Relaxed structures: TiMoN2

In TiMoN2, every Ti atom was replaced by Zr or Hf. Each began in the structure of TiMoN2, and the atoms and the lattice relaxed within its symmetry.

TiMoN2 (P3m1), unstable to distortion according to a learned potential, relaxed in r2SCAN (VASP):
{"group": "P3m1", "cell": {"a": 3.084, "c": 5.786}, "sites": [["Mo", "1c", "2/3", "1/3", 0.0354], ["N", "1a", 0, 0, 0.8427], ["N", "1c", "2/3", "1/3", 0.3811], ["Ti", "1a", 0, 0, 0.5108]]}

ZrMoN2 (P3m1), held on the lattice of TiMoN2, relaxed in r2SCAN (VASP):
{"group": "P3m1", "cell": {"a": 3.084, "c": 5.786}, "sites": [["Mo", "1c", "2/3", "1/3", 0.0286], ["N", "1a", 0, 0, 0.8657], ["N", "1c", "2/3", "1/3", 0.3527], ["Zr", "1a", 0, 0, 0.5231]]}

ZrMoN2 (P3m1), held on the lattice of TiMoN2, relaxed in PBEsol (VASP):
{"group": "P3m1", "cell": {"a": 3.058, "c": 5.762}, "sites": [["Mo", "1c", "2/3", "1/3", 0.0278], ["N", "1a", 0, 0, 0.8669], ["N", "1c", "2/3", "1/3", 0.3509], ["Zr", "1a", 0, 0, 0.5244]]}
